Relaxed structures: PdSn4

Films of PdSn4 were cut with (001) or (110) faces. Each has the bulk's composition, and bare surfaces. The in-plane lattice was held at the bulk's, and all atoms relaxed.

The (001) surface of PdSn4 (Ccce), 9.6 Å film, relaxed in PBE (CP2K):
15
Lattice="6.5933 0 0 -3.2967 5.8833 0 0 0 21.5877" pbc="T T F"
Sn 1.197 1.066 6.356
Sn 2.099 4.818 6.356
Pd 3.297 0 7.737
Sn 5.578 1.491 8.493
Sn -2.281 4.393 8.493
Sn 2.073 1.485 9.688
Sn 1.224 4.398 9.688
Pd 0 0 10.794
Sn 4.521 1.485 11.9
Sn -1.224 4.398 11.9
Sn 1.016 1.491 13.094
Sn 2.281 4.393 13.094
Pd 3.297 0 13.851
Sn 5.396 1.066 15.232
Sn -2.099 4.818 15.232

The (110) surface of PdSn4 (Ccce), 8.4 Å film, relaxed in PBEsol (VASP):
15
Lattice="6.4097 0 0 0 6.5595 0 0 0 20.9123" pbc="T T F"
Sn 4.946 6.319 6.792
Sn 2.025 6.344 7.621
Sn 2.224 3.337 7.835
Pd 0.14 1.651 7.987
Sn 5.269 3.931 8.544
Sn 4.375 0.903 9.457
Sn 1.221 4.919 10.432
Sn 1.221 1.38 10.48
Pd 3.315 3.15 10.456
Sn 4.375 5.396 11.455
Sn 5.269 2.369 12.368
Pd 0.14 4.649 12.925
Sn 2.224 2.962 13.078
Sn 2.025 6.515 13.291
Sn 4.946 6.54 14.12

The (110) surface of PdSn4 (Ccce), 8.4 Å film, relaxed in PBE (CP2K):
15
Lattice="6.5709 0 0 0 6.744 0 0 0 20.9123" pbc="T T F"
Sn 5.061 6.519 6.716
Sn 2.077 6.547 7.533
Sn 2.266 3.484 7.775
Pd 0.152 1.726 7.932
Sn 5.387 4.052 8.48
Sn 4.494 0.931 9.446
Sn 1.268 5.066 10.444
Sn 1.268 1.41 10.468
Pd 3.407 3.238 10.456
Sn 4.494 5.545 11.466
Sn 5.387 2.425 12.432
Pd 0.152 4.75 12.98
Sn 2.266 2.992 13.137
Sn 2.077 6.674 13.379
Sn 5.061 6.702 14.196
